Relaxed structures: Ga6N2PAs3

In Ga6N2PAs3, every Ga atom was replaced by Al or In. Each began in the structure of Ga6N2PAs3, and the atoms and the lattice relaxed within its symmetry.

Ga6N2PAs3 (P3m1), relaxed in PBEsol:
{"group": "P3m1", "cell": {"a": 3.716, "c": 18.324}, "sites": [["As", "1b", "1/3", "2/3", 0.6283], ["As", "1c", "2/3", "1/3", 0.2691], ["As", "1c", "2/3", "1/3", 0.8133], ["Ga", "1a", 0, 0, 0.3216], ["Ga", "1a", 0, 0, 0.8692], ["Ga", "1b", "1/3", "2/3", 0.0031], ["Ga", "1b", "1/3", "2/3", 0.4954], ["Ga", "1c", "2/3", "1/3", 0.1354], ["Ga", "1c", "2/3", "1/3", 0.682], ["N", "1a", 0, 0, 0.9747], ["N", "1b", "1/3", "2/3", 0.1084], ["P", "1a", 0, 0, 0.4494]]}

Al6N2PAs3 (P3m1), unstable to distortion according to a learned potential, relaxed in PBEsol:
{"group": "P3m1", "cell": {"a": 3.683, "c": 18.317}, "sites": [["Al", "1a", 0, 0, 0.3193], ["Al", "1a", 0, 0, 0.8737], ["Al", "1b", "1/3", "2/3", 0.0034], ["Al", "1b", "1/3", "2/3", 0.4964], ["Al", "1c", "2/3", "1/3", 0.132], ["Al", "1c", "2/3", "1/3", 0.6846], ["As", "1b", "1/3", "2/3", 0.6293], ["As", "1c", "2/3", "1/3", 0.2645], ["As", "1c", "2/3", "1/3", 0.8169], ["N", "1a", 0, 0, 0.9767], ["N", "1b", "1/3", "2/3", 0.1056], ["P", "1a", 0, 0, 0.4478]]}

In6N2PAs3 (P3m1), relaxed in PBEsol:
{"group": "P3m1", "cell": {"a": 4.007, "c": 19.94}, "sites": [["As", "1b", "1/3", "2/3", 0.6276], ["As", "1c", "2/3", "1/3", 0.2683], ["As", "1c", "2/3", "1/3", 0.8122], ["In", "1a", 0, 0, 0.3222], ["In", "1a", 0, 0, 0.8682], ["In", "1b", "1/3", "2/3", 0.0021], ["In", "1b", "1/3", "2/3", 0.4964], ["In", "1c", "2/3", "1/3", 0.1357], ["In", "1c", "2/3", "1/3", 0.6822], ["N", "1a", 0, 0, 0.976], ["N", "1b", "1/3", "2/3", 0.11], ["P", "1a", 0, 0, 0.4491]]}

Al6N2PAs3 (P3m1), held on the lattice of Ga6N2PAs3, relaxed in r2SCAN:
{"group": "P3m1", "cell": {"a": 3.729, "c": 18.285}, "sites": [["Al", "1a", 0, 0, 0.3192], ["Al", "1a", 0, 0, 0.8721], ["Al", "1b", "1/3", "2/3", 0.0033], ["Al", "1b", "1/3", "2/3", 0.4964], ["Al", "1c", "2/3", "1/3", 0.133], ["Al", "1c", "2/3", "1/3", 0.6837], ["As", "1b", "1/3", "2/3", 0.6301], ["As", "1c", "2/3", "1/3", 0.2659], ["As", "1c", "2/3", "1/3", 0.817], ["N", "1a", 0, 0, 0.9753], ["N", "1b", "1/3", "2/3", 0.1054], ["P", "1a", 0, 0, 0.4487]]}

Al6N2PAs3 (P3m1), held on the lattice of Ga6N2PAs3, relaxed in PBEsol:
{"group": "P3m1", "cell": {"a": 3.716, "c": 18.324}, "sites": [["Al", "1a", 0, 0, 0.3191], ["Al", "1a", 0, 0, 0.8733], ["Al", "1b", "1/3", "2/3", 0.0033], ["Al", "1b", "1/3", "2/3", 0.4961], ["Al", "1c", "2/3", "1/3", 0.1321], ["Al", "1c", "2/3", "1/3", 0.6842], ["As", "1b", "1/3", "2/3", 0.6296], ["As", "1c", "2/3", "1/3", 0.265], ["As", "1c", "2/3", "1/3", 0.8171], ["N", "1a", 0, 0, 0.9764], ["N", "1b", "1/3", "2/3", 0.1056], ["P", "1a", 0, 0, 0.4482]]}
